Magnetic moments of FeNi2Hg3 (Fd-3m)

The starting structure is that of Mg3MnNi2 (Fd-3m), with Mg replaced by Hg, and Mn replaced by Fe.

VASP relaxed the atoms and the lattice in PBE, with PBE PAW potentials (Fe_pv, Ni_pv, Hg), a 520 eV cutoff, Gaussian smearing of 0.1 eV and 4×4×4 k-points along the computed cell's own vectors. The spins are collinear and spin–orbit coupling is left out, so no moment has an orbital part. An atom's moment is the part within a sphere round it, so the atoms' moments needn't add up to the cell's. In a test, such moments on V to Ni lay typically 0.2 to 0.4 μB from measured ordered moments.

Computing times, on virtual CPUs of a shared Intel Xeon server
Method | k-points | Work | Runs | Total CPU time
PBE (VASP) | 4×4×4 | 1 cell of 24 atoms, relaxed | 4 | 3.6 h
A total includes any relaxation, mostly from another method's geometry, and further runs for band edges, spin states, other properties or references, whose cells and meshes can differ.

The PBE formation energy is against the pure elements, each relaxed by the same method, and has no fitted corrections. In a test on known compounds, such values lay typically 0.05 eV per atom from measured enthalpies, and over 0.18 in one case of ten.

The crystal is cubic, Fd-3m (No. 227, origin choice 1), with a = 11.662 Å. These and the sites are of the conventional cell, and the computed one has 24 atoms.

Element | Site | Position | Spin moment in PBE (μB)
Fe | 16d | 0.1250, 0.1250, 0.6250 | 2.97
Ni | 32e | 0.0778, 0.0778, 0.4222 | 0.52
Hg | 48f | 0, 0, 0.1964 | 0.00

Property | Method and value
Net spin moment of the 24-atom cell | PBE gives 15.77 μB
Formation energy | PBE gives 0.179 eV/atom
Volume | PBE gives 16.52 Å³ per atom

In PBE the state given has parallel spins, and no gap or one of under 0.1 eV. Its spins started with sizes of 3 μB on Fe and 1.5 μB on Ni. The crystal was first relaxed from a start with parallel spins, and two other patterns of signs were then tried at that geometry. Both ended with much the same moments as the first. An order that wasn't tried may lie lower. The relaxation kept the symmetry of the atoms and their starting spins. Any distortions of under 0.02 Å were then averaged out.

As the formation energy is positive, the crystal is unstable against its elements in this method.